Relaxed structures: YbCu4Al8

One point defect at a time was put into YbCu4Al8: Cu-on-Al antisite (14-fold site); Yb-on-Al antisite (14-fold site); Cu-on-Al antisite (10-fold site). The perfect cell has 26 atoms. Its lattice was held, and the atoms relaxed.

A neutral Cu-on-Al antisite (14-fold site) in YbCu4Al8 (Immm), 26-atom cell, relaxed in r2SCAN:
26
Lattice="-4.3638 4.3638 -2.5412 -4.3638 -4.3638 -2.5412 -4.3638 4.3638 7.6237" pbc="T T T"
Al -6.765 0 -2.62
Al -8.718 1.912 -2.538
Cu -6.54 -2.173 -1.268
Cu -2.195 -2.164 -1.271
Cu -6.54 2.173 -1.268
Cu -2.195 2.164 -1.271
Al -5.709 0 0.013
Al -3.019 0 -0.003
Al -4.355 2.452 0.004
Al -8.741 3.032 0.02
Al -6.287 4.364 0.003
Cu -6.546 -2.173 1.273
Cu -6.546 2.173 1.273
Al -8.763 1.988 2.541
Yb -13.06 4.364 2.543
Cu -9.976 4.364 2.513
Al -7.424 4.364 2.544
Yb -4.366 4.364 2.544
Al -6.824 0 2.61
Al -4.377 1.331 2.561
Cu -6.565 2.199 3.808
Cu -6.565 6.528 3.808
Al -4.399 2.376 5.082
Al -8.727 3.03 5.068
Al -6.258 4.364 5.082
Al -8.727 5.697 5.068

A neutral Cu-on-Al antisite (14-fold site) in YbCu4Al8 (Immm), 26-atom cell, relaxed in PBEsol (doubtful: it relaxed to a cell whose proportions differ from the given one's by over 8%):
26
Lattice="-4.3562 4.3564 -2.5392 -4.3562 -4.3565 -2.5392 -4.3562 4.3565 7.6175" pbc="T T T"
Al -6.755 0 -2.628
Al -8.703 1.898 -2.534
Cu -6.528 -2.167 -1.268
Cu -2.192 -2.162 -1.271
Cu -6.528 2.167 -1.268
Cu -2.192 2.162 -1.271
Al -5.708 0 0.012
Al -3.005 0 -0.004
Al -4.347 2.458 0.005
Al -8.727 3.019 0.018
Al -6.27 4.356 0.003
Cu -6.536 -2.167 1.272
Cu -6.536 2.167 1.272
Al -8.748 1.985 2.538
Yb -13.037 4.356 2.54
Cu -9.967 4.356 2.51
Al -7.402 4.356 2.544
Yb -4.358 4.356 2.543
Al -6.823 0 2.615
Al -4.371 1.338 2.557
Cu -6.556 2.193 3.807
Cu -6.556 6.519 3.807
Al -4.392 2.372 5.078
Al -8.711 3.017 5.067
Al -6.233 4.356 5.078
Al -8.711 5.696 5.067

A neutral Yb-on-Al antisite (14-fold site) in YbCu4Al8 (Immm), 26-atom cell, relaxed in r2SCAN:
26
Lattice="-4.3638 4.3638 -2.5412 -4.3638 -4.3638 -2.5412 -4.3638 4.3638 7.6237" pbc="T T T"
Al -6.882 0 -2.468
Al -8.731 1.943 -2.543
Cu -6.559 2.216 -1.256
Cu -2.211 -2.071 -1.226
Cu -2.211 2.071 -1.226
Yb -8.696 0 -0.022
Al -5.704 0 -0.008
Al -3.055 0 0.02
Yb -0.065 0 0.031
Al -4.367 2.421 -0.001
Al -8.733 3.039 0.041
Al -6.239 4.364 0.008
Cu -6.517 -2.17 1.242
Cu -6.517 2.17 1.242
Cu -2.195 2.147 1.286
Al -6.842 0 2.469
Al -8.692 1.855 2.541
Al -7.272 4.364 2.502
Al -4.369 1.324 2.583
Yb -10.071 4.364 2.559
Cu -6.543 2.26 3.767
Cu -6.543 6.468 3.767
Al -4.328 2.509 5.082
Al -8.747 3.03 5.061
Al -6.26 4.364 5.065
Al -8.747 5.698 5.061

A neutral Yb-on-Al antisite (14-fold site) in YbCu4Al8 (Immm), 26-atom cell, relaxed in PBEsol (doubtful: it relaxed to a cell whose proportions differ from the given one's by over 8%):
26
Lattice="-4.3562 4.3564 -2.5392 -4.3562 -4.3565 -2.5392 -4.3562 4.3565 7.6175" pbc="T T T"
Al -6.877 0 -2.479
Al -8.718 1.939 -2.541
Cu -6.55 2.211 -1.256
Cu -2.212 -2.071 -1.229
Cu -2.212 2.071 -1.229
Yb -8.675 0 -0.024
Al -5.705 0 -0.01
Al -3.039 0 0.02
Yb -0.058 0 0.032
Al -4.362 2.418 -0.002
Al -8.719 3.026 0.046
Al -6.218 4.356 0.006
Cu -6.506 -2.164 1.242
Cu -6.506 2.164 1.242
Cu -2.194 2.145 1.284
Al -6.833 0 2.48
Al -8.681 1.85 2.539
Al -7.243 4.356 2.501
Al -4.363 1.331 2.585
Yb -10.036 4.356 2.558
Cu -6.535 2.253 3.769
Cu -6.535 6.46 3.769
Al -4.324 2.506 5.078
Al -8.738 3.017 5.052
Al -6.245 4.356 5.064
Al -8.738 5.696 5.052

A neutral Cu-on-Al antisite (10-fold site) in YbCu4Al8 (Immm), 26-atom cell, relaxed in r2SCAN:
26
Lattice="-4.3638 4.3638 -2.5412 -4.3638 -4.3638 -2.5412 -4.3638 4.3638 7.6237" pbc="T T T"
Yb -8.722 0 -5.062
Cu -6.544 -2.153 -3.809
Cu -6.544 2.153 -3.809
Al -6.762 0 -2.54
Al -8.724 1.915 -2.536
Cu -6.54 2.187 -1.272
Al -2.996 0 -0.119
Yb -8.719 0 -0.019
Al -5.681 0 0.005
Al -4.361 2.449 0.005
Al -8.734 3.019 0.021
Al -6.306 4.364 0.005
Cu -10.934 2.214 1.267
Cu -6.569 2.181 1.273
Cu -2.176 2.177 1.269
Al -6.794 0 2.54
Al -8.798 1.816 2.539
Al -10.041 4.364 2.539
Al -4.371 1.345 2.562
Al -7.378 4.364 2.645
Cu -6.57 2.15 3.808
Cu -2.205 2.182 3.814
Al -4.434 2.548 5.08
Al -8.658 3.033 5.065
Cu -6.334 4.364 5.076
Al -8.658 5.694 5.065

A neutral Cu-on-Al antisite (10-fold site) in YbCu4Al8 (Immm), 26-atom cell, relaxed in PBEsol (doubtful: it relaxed to a cell whose proportions differ from the given one's by over 8%):
26
Lattice="-4.3562 4.3564 -2.5392 -4.3562 -4.3565 -2.5392 -4.3562 4.3565 7.6175" pbc="T T T"
Yb -8.704 0 -5.053
Cu -6.532 -2.15 -3.807
Cu -6.532 2.15 -3.807
Al -6.755 0 -2.538
Al -8.708 1.903 -2.533
Cu -6.526 -2.184 -1.271
Cu -6.526 2.184 -1.271
Al -2.977 0 -0.119
Yb -8.701 0 -0.024
Al -5.676 0 0.004
Al -4.352 2.453 0.007
Al -8.718 3.003 0.024
Al -6.289 4.356 0.006
Cu -10.918 2.211 1.265
Cu -6.559 2.178 1.273
Al -6.781 0 2.538
Al -8.79 1.783 2.536
Al -10.027 4.356 2.537
Al -4.361 1.354 2.563
Al -7.354 4.356 2.643
Cu -6.561 2.146 3.804
Cu -2.203 2.179 3.812
Al -4.434 2.574 5.075
Al -8.643 3.018 5.058
Cu -6.335 4.356 5.071
Al -8.643 5.695 5.058
